Monoclinic AgAsO2 from first principles

This crystal was modelled from AuBiO2 (P21/m) by replacing Bi by As, then replacing Au by Ag.

How was it computed?
Our DFT code relaxed the cell in PBEsol, with our DFT code's soft PAW datasets, plane waves to 420 eV, Gaussian smearing of 0.02 eV. A copy was also relaxed with the hybrid HSE06 (VASP) and the machine-learned potential SevenNet-0.

Computing times, on virtual CPUs of a shared AMD EPYC server
Method | k-points | One run
PBEsol (our DFT code) | 5×8×4 | 35 s on 1 CPU
r2SCAN (our DFT code) | 5×8×4 | 31 s on 1 CPU
HSE06 (VASP) | 3×5×3 | not given
SevenNet-0 | n/a | under 1 s on 1 CPU
One run is the wall time to compute the 8-atom cell from scratch, at fixed geometry with those k-points, plus any analysis of its bands, orbitals and charges, which differs between methods. Semilocal runs correct the energies, forces and stresses of HSE06 (VASP) for a coarse k-mesh, and a single run's time leaves them out.

The cell's proportions changed by 32% as it relaxed. A machine-learned potential finds that this structure, once disturbed, distorts and gains at least 7 meV per atom. The HSE06 k-mesh is coarse, which can put its gap about 0.05 eV off.

Where are the atoms?
{"space_group": "P21/m (No. 11)", "abc_angstrom": [5.388, 3.053, 6.758], "angles": [90, 98.88, 90], "sites": [["O", "2e", 0.3287, 0.75, 0.2985], ["O", "2e", 0.926, 0.25, 0.139], ["Ag", "2e", 0.7872, 0.25, 0.4134], ["As", "2e", 0.2506, 0.25, 0.1152]]}

As has 5 O at 1.78 to 2.38 Å.

What does the calculation predict?
Band gap (eV): PBEsol gives 1.63, HSE06 gives 3.13
Formation energy (eV/atom): PBEsol gives −0.724, HSE06 gives −0.704, SevenNet-0 gives −0.735
Volume per atom (Å³): PBEsol gives 13.73, HSE06 gives 15.11, SevenNet-0 gives 16.25
Harmonic-mean electron mass (m_e): PBEsol gives 0.533, HSE06 gives 0.570
Mean electronic permittivity: PBEsol gives 6.86

In PBEsol the gap is indirect; the valence edge is mainly O p and Ag d.

What is known of its stability?
At 0 K, PBEsol finds almost no stiffness against one strain.